Computed properties of MnV5B8 (C2)

This crystal was modelled from Mn3B4 (Immm) by replacing 83.3% of the Mn by V in an ordered pattern.

The DFT code relaxed the cell in r2SCAN, with the DFT code's soft PAW datasets, plane waves to 500 eV, Gaussian smearing of 0.1 eV. A copy was also relaxed with the hybrid HSE06.

Computing times, on virtual CPUs of a shared AMD EPYC server
Method | k-points | One run
r2SCAN | 8×7×8 | 3.4 min on 2 CPUs
HSE06 | 8×7×8 | 2.9 min on 16 CPUs
PBEsol+DMFT (w2dynamics) | 8×8×8 | not given
One run is the wall time to compute the 14-atom cell from scratch, at fixed geometry with those k-points, plus any analysis of its bands, orbitals and charges, which differs between methods. DMFT's k-points and times are for primitive cells, which can have fewer atoms, and one run covers its bands and all the iterations of its loop.

r2SCAN tends to overstate a metal's moments. The formation energy's elemental references include antiferromagnetic fcc Mn. HSE06 tends to make a metal's bands too wide and its moments too large, so a GGA is often nearer to measurement. The density of states is a broadened average over interpolated bands, and can be 20% or more from the value at the Fermi level itself. Bulk MnV5B8 was computed with parallel spins. At its relaxed geometry under PBEsol, the lower of two antiparallel starts ends within 15 meV per magnetic atom, so the true order is left open. That test may not hold for r2SCAN, which finds much larger moments.

The crystal is monoclinic (C2). Its primitive cell in extended XYZ format, in Å:
14
Lattice="2.96 3.0226 0 -2.9596 3.0222 0 -1.48 -1.5113 6.5651" pbc="T T T"
B -0.001 3.018 5.697
B 0.001 0.004 5.697
B -1.475 4.532 0.861
B -1.484 1.512 0.861
B -1.48 0 4.761
B -1.48 3.022 4.758
B 0 1.511 1.793
B 0 4.534 1.808
V 2.95 3.027 0.005
V 0.01 3.019 0.005
V 1.48 3.023 2.464
V -1.48 3.022 2.455
V 0 1.511 4.079
Mn -2.96 1.511 4.148

Property | r2SCAN | HSE06
Formation energy (eV/atom) | −0.793 | n/a
Spin moment per atom (μB) | 0.18 | 0.23
Volume per atom (Å³) | 8.39 | n/a
Density of states within 0.4 eV of E_F (states/eV per atom) | 0.36 | 0.24

It has no band gap in r2SCAN, and the states at the Fermi level are mainly V d. It has none in HSE06 either. The hybrid HISS in a DFT program has no result, as its electronic state failed the program's own checks. Dynamical mean-field theory (PBEsol+DMFT in w2dynamics; U = 6 eV and J = 0.76 eV on Mn d; U = 4.9 eV and J = 0.64 eV on V d) describes the paramagnet at 600 K. Such results depend on U and J. The paramagnet is a metal whose quasiparticles are damped, so its mass enhancement is rough. It has a mass enhancement of 1.5 and unscreened d moments of up to 1.0 μB.

At 0 K, the machine-learned potential SevenNet-0 finds no imaginary vibration in a supercell of 56 atoms. Its r2SCAN energy of mixing from Mn3B4 and V3B4 in the Immm structure is +5 meV/atom.